Computed properties of Cs2RbTiOF5 (I4mm)

Cs2RbTiOF5 was built from Cs2KTiOF5 (I4mm) by replacing K by Rb.

Our DFT code relaxed the cell in r2SCAN, with our DFT code's soft PAW datasets, plane waves to 500 eV, Gaussian smearing of 0.02 eV. That geometry also served for the hybrid HSE06 (our DFT code). A copy was also relaxed with PBEsol (our DFT code).

Computing times, on virtual CPUs of a shared AMD EPYC server
Method | k-points | One run
r2SCAN (our DFT code) | 5×5×5 | 48 s on 1 CPU
PBEsol (our DFT code) | 5×5×5 | 32 s on 1 CPU
SCAN+rVV10 (VASP) | 5×5×5 | not given
r2SCAN+D3(BJ) (our DFT code) | 5×5×5 | 2.1 min on 1 CPU
HSE06 (our DFT code) | 3×3×3 | 46 s on 1 CPU
DD-PBE0 (our DFT code) | 3×3×3 | 76 s on 1 CPU
PBEsol+DMFT (w2dynamics) | 6×6×6 | not given
One run is the wall time to compute the 10-atom cell from scratch, at fixed geometry with those k-points, plus any analysis of its bands, orbitals and charges, which differs between methods. One run of DD-PBE0 (our DFT code) leaves out the run for its permittivity. DMFT's k-points and times are for primitive cells, which can have fewer atoms, and one run covers its bands and all the iterations of its loop.

data_Cs2RbTiOF5
_symmetry_space_group_name_H-M 'I4mm'
_symmetry_Int_Tables_number 107
_cell_length_a 6.518
_cell_length_b 6.518
_cell_length_c 9.277
_cell_angle_alpha 90
_cell_angle_beta 90
_cell_angle_gamma 90
loop_
_atom_site_label
_atom_site_fract_x
_atom_site_fract_y
_atom_site_fract_z
O1 0 0 0.9475
F1 0 0 0.5369
F2 0.2909 0.2909 0.2406
Rb1 0 0 0.2487
Ti1 0 0 0.7642
Cs1 0 0.5 0.0018

At 0 K, r2SCAN finds no imaginary vibration at the zone centre, though PBEsol finds it unstable, with imaginary vibration at the zone centre (down to 32i cm⁻¹).

Band gap (eV): r2SCAN gives 4.63, HSE06 gives 6.14, PBEsol gives 4.22
Formation energy (eV/atom): r2SCAN gives −3.292, PBEsol gives −3.055
Volume per atom (Å³): r2SCAN gives 19.70, PBEsol gives 19.40
Mean static permittivity: r2SCAN gives 8.9
Long-wavelength refractive index: r2SCAN gives 1.55, PBEsol gives 1.59
Highest TO phonon at Γ (cm⁻¹): r2SCAN gives 862, PBEsol gives 847

In r2SCAN the gap is nearly direct; the valence edge is mainly O p; the conduction edge is mainly Ti d. The hybrid DD-PBE0 in our DFT code disagrees on the band gap, giving 8.77 eV. Dynamical mean-field theory (PBEsol+DMFT in w2dynamics; U = 4.6 eV and J = 0.57 eV on Ti d; a static U of 12 eV on F p and 8 eV on O p) describes the paramagnet at 600 K. Such results depend on U and J, and a gap is typically 0.6 eV off. The paramagnet is an insulator, whose states are 11% Ti d just below the gap and 93% just above. It has a gap of about 4.7 eV and no large unscreened d moment.